Relaxed structures: InAs

One point defect at a time was put into InAs: In-on-As antisite; Ag interstitial; Fe interstitial. The perfect cell has 32 atoms. Its lattice was held, and the atoms relaxed.

A neutral In-on-As antisite in InAs (Fm-3m), 32-atom cell, relaxed in r2SCAN:
{"group": "Im-3m", "cell": {"a": 11.364}, "sites": [["As", "6b", 0, 0, 0.5], ["As", "24h", 0, 0.2488, 0.2488], ["In", "2a", 0, 0, 0], ["In", "8c", 0.25, 0.25, 0.25], ["In", "12d", 0, 0.25, 0.5], ["In", "12e", 0, 0, 0.2647]]}

A neutral In-on-As antisite in InAs (Fm-3m), 32-atom cell, relaxed in PBEsol:
{"group": "Im-3m", "cell": {"a": 11.305}, "sites": [["As", "6b", 0, 0, 0.5], ["As", "24h", 0, 0.2486, 0.2486], ["In", "2a", 0, 0, 0], ["In", "8c", 0.25, 0.25, 0.25], ["In", "12d", 0, 0.25, 0.5], ["In", "12e", 0, 0, 0.2636]]}

A neutral Ag interstitial in InAs (Fm-3m), 32-atom cell, relaxed in r2SCAN:
{"group": "I-43m", "cell": {"a": 11.364}, "sites": [["Ag", "2a", 0, 0, 0], ["As", "8c", 0.1341, 0.1341, 0.1341], ["As", "24g", 0.1204, 0.3749, 0.3749], ["In", "8c", 0.1422, 0.1422, 0.8578], ["In", "24g", 0.1216, 0.1216, 0.3733]]}

A neutral Ag interstitial in InAs (Fm-3m), 32-atom cell, relaxed in PBEsol:
{"group": "I-43m", "cell": {"a": 11.305}, "sites": [["Ag", "2a", 0, 0, 0], ["As", "8c", 0.1338, 0.1338, 0.1338], ["As", "24g", 0.1195, 0.3744, 0.3744], ["In", "8c", 0.1416, 0.1416, 0.8584], ["In", "24g", 0.122, 0.122, 0.3736]]}

A neutral Fe interstitial in InAs (Fm-3m), 32-atom cell, spin-polarized, relaxed in r2SCAN:
{"group": "I-43m", "cell": {"a": 11.364}, "sites": [["As", "8c", 0.124, 0.124, 0.124], ["As", "24g", 0.1215, 0.373, 0.373], ["Fe", "2a", 0, 0, 0], ["In", "8c", 0.1397, 0.1397, 0.8603], ["In", "24g", 0.1218, 0.1218, 0.3726]]}

A neutral Fe interstitial in InAs (Fm-3m), 32-atom cell, spin-polarized, relaxed in PBEsol:
{"group": "I-43m", "cell": {"a": 11.305}, "sites": [["As", "8c", 0.1212, 0.1212, 0.1212], ["As", "24g", 0.122, 0.3723, 0.3723], ["Fe", "2a", 0, 0, 0], ["In", "8c", 0.1383, 0.1383, 0.8617], ["In", "24g", 0.1217, 0.1217, 0.3716]]}
